Relaxed structures: Ti3Ni4As4

In Ti3Ni4As4, one As atom in 12 (site 2 of 2) was replaced by P, Ge or Sn. All runs used one cell of 33 atoms, in which the atoms and the lattice relaxed.

Ti3Ni4As4 (I-42m), relaxed in r2SCAN:
{"group": "I-42m", "cell": {"a": 5.578, "c": 11.034}, "sites": [["As", "4c", 0, 0.5, 0], ["As", "4e", 0, 0, 0.2566], ["Ni", "8i", 0.2449, 0.2449, 0.8728], ["Ti", "2a", 0, 0, 0], ["Ti", "4d", 0, 0.5, 0.25]]}

Ti3Ni4As4 (I-42m), relaxed in PBEsol:
{"group": "I-42m", "cell": {"a": 5.549, "c": 10.975}, "sites": [["As", "4c", 0, 0.5, 0], ["As", "4e", 0, 0, 0.2429], ["Ni", "8i", 0.2451, 0.2451, 0.627], ["Ti", "2b", 0, 0, 0.5], ["Ti", "4d", 0, 0.5, 0.25]]}

P substituting for As (site 2 of 2) in Ti3Ni4As4 (I-42m), 1 in 12, relaxed in r2SCAN:
{"group": "Fmm2", "cell": {"a": 7.874, "b": 23.567, "c": 11.028}, "sites": [["As", "4a", 0, 0, 0.2562], ["As", "8b", 0.25, 0.25, 0.0001], ["As", "8c", 0, 0.1661, 0.7564], ["As", "8c", 0, 0.1665, 0.2436], ["As", "16e", 0.2499, 0.0829, 0.5001], ["Ni", "8c", 0, 0.0815, 0.1268], ["Ni", "8c", 0, 0.0819, 0.6294], ["Ni", "8c", 0, 0.248, 0.6272], ["Ni", "8d", 0.24, 0, 0.8697], ["Ni", "16e", 0.2449, 0.1664, 0.3731], ["P", "4a", 0, 0, 0.7468], ["Ti", "4a", 0, 0, 0.9983], ["Ti", "8b", 0.25, 0.25, 0.2502], ["Ti", "8c", 0, 0.1657, 0.5007], ["Ti", "16e", 0.2484, 0.0826, 0.7494]]}

P substituting for As (site 2 of 2) in Ti3Ni4As4 (I-42m), 1 in 12, relaxed in PBEsol:
{"group": "Fmm2", "cell": {"a": 7.832, "b": 23.433, "c": 10.97}, "sites": [["As", "4a", 0, 0, 0.7434], ["As", "8b", 0.25, 0.25, 0.4998], ["As", "8c", 0, 0.1661, 0.2434], ["As", "8c", 0, 0.1665, 0.7566], ["As", "16e", 0.2498, 0.0828, 0.5], ["Ni", "8c", 0, 0.0816, 0.371], ["Ni", "8c", 0, 0.0817, 0.8735], ["Ni", "8c", 0, 0.2481, 0.3731], ["Ni", "8d", 0.2404, 0, 0.13], ["Ni", "16e", 0.2454, 0.1664, 0.6266], ["P", "4a", 0, 0, 0.2533], ["Ti", "4a", 0, 0, 0.0017], ["Ti", "8b", 0.25, 0.25, 0.2498], ["Ti", "8c", 0, 0.1656, 0.4992], ["Ti", "16e", 0.2485, 0.0826, 0.2507]]}

Ge substituting for As (site 2 of 2) in Ti3Ni4As4 (I-42m), 1 in 12, relaxed in r2SCAN:
{"group": "Fmm2", "cell": {"a": 7.875, "b": 23.704, "c": 11.047}, "sites": [["As", "4a", 0, 0, 0.7464], ["As", "8b", 0.25, 0.25, 0], ["As", "8c", 0, 0.1664, 0.7559], ["As", "8c", 0, 0.1668, 0.2448], ["As", "16e", 0.25, 0.0836, 0.9998], ["Ge", "4a", 0, 0, 0.2575], ["Ni", "8c", 0, 0.0823, 0.8738], ["Ni", "8c", 0, 0.0853, 0.3739], ["Ni", "8c", 0, 0.249, 0.3734], ["Ni", "8d", 0.2494, 0, 0.1246], ["Ni", "16e", 0.2465, 0.167, 0.6264], ["Ti", "4a", 0, 0, 0.0007], ["Ti", "8b", 0.25, 0.25, 0.2498], ["Ti", "8c", 0, 0.1671, 0.5005], ["Ti", "16e", 0.2488, 0.0829, 0.2492]]}

Ge substituting for As (site 2 of 2) in Ti3Ni4As4 (I-42m), 1 in 12, relaxed in PBEsol:
{"group": "Fmm2", "cell": {"a": 7.832, "b": 23.584, "c": 10.99}, "sites": [["As", "4a", 0, 0, 0.2537], ["As", "8b", 0.25, 0.25, 0.5], ["As", "8c", 0, 0.1664, 0.2437], ["As", "8c", 0, 0.1668, 0.7555], ["As", "16e", 0.2499, 0.0836, 0.0002], ["Ge", "4a", 0, 0, 0.7423], ["Ni", "8c", 0, 0.0824, 0.1259], ["Ni", "8c", 0, 0.0852, 0.6258], ["Ni", "8c", 0, 0.249, 0.6264], ["Ni", "8d", 0.2497, 0, 0.3758], ["Ni", "16e", 0.2467, 0.1669, 0.3737], ["Ti", "4a", 0, 0, 0.9994], ["Ti", "8b", 0.25, 0.25, 0.2502], ["Ti", "8c", 0, 0.1671, 0.4995], ["Ti", "16e", 0.2491, 0.0829, 0.7508]]}

Sn substituting for As (site 2 of 2) in Ti3Ni4As4 (I-42m), 1 in 12, spin-polarized, relaxed in r2SCAN:
{"group": "Fmm2", "cell": {"a": 7.878, "b": 23.99, "c": 11.06}, "sites": [["As", "4a", 0, 0, 0.2513], ["As", "8b", 0.25, 0.25, 0], ["As", "8c", 0, 0.1671, 0.2429], ["As", "8c", 0, 0.1681, 0.7565], ["As", "16e", 0.2497, 0.0846, 0.9998], ["Ni", "8c", 0, 0.0823, 0.1264], ["Ni", "8c", 0, 0.0903, 0.6251], ["Ni", "8c", 0, 0.2491, 0.6272], ["Ni", "8d", 0.2398, 0, 0.3798], ["Ni", "16e", 0.2451, 0.1677, 0.3729], ["Sn", "4a", 0, 0, 0.7347], ["Ti", "4a", 0, 0, 0.0018], ["Ti", "8b", 0.25, 0.25, 0.2503], ["Ti", "8c", 0, 0.169, 0.4989], ["Ti", "16e", 0.2472, 0.0855, 0.2517]]}

Sn substituting for As (site 2 of 2) in Ti3Ni4As4 (I-42m), 1 in 12, spin-polarized, relaxed in PBEsol:
{"group": "Fmm2", "cell": {"a": 7.833, "b": 23.867, "c": 10.999}, "sites": [["As", "4a", 0, 0, 0.2512], ["As", "8b", 0.25, 0.25, 0.0001], ["As", "8c", 0, 0.1671, 0.2425], ["As", "8c", 0, 0.1681, 0.7567], ["As", "16e", 0.2496, 0.0845, 0.9997], ["Ni", "8c", 0, 0.0825, 0.1262], ["Ni", "8c", 0, 0.0903, 0.6246], ["Ni", "8c", 0, 0.2493, 0.627], ["Ni", "8d", 0.2402, 0, 0.3799], ["Ni", "16e", 0.2455, 0.1677, 0.3733], ["Sn", "4a", 0, 0, 0.7342], ["Ti", "4a", 0, 0, 0.0018], ["Ti", "8b", 0.25, 0.25, 0.2504], ["Ti", "8c", 0, 0.169, 0.4989], ["Ti", "16e", 0.2471, 0.0853, 0.252]]}
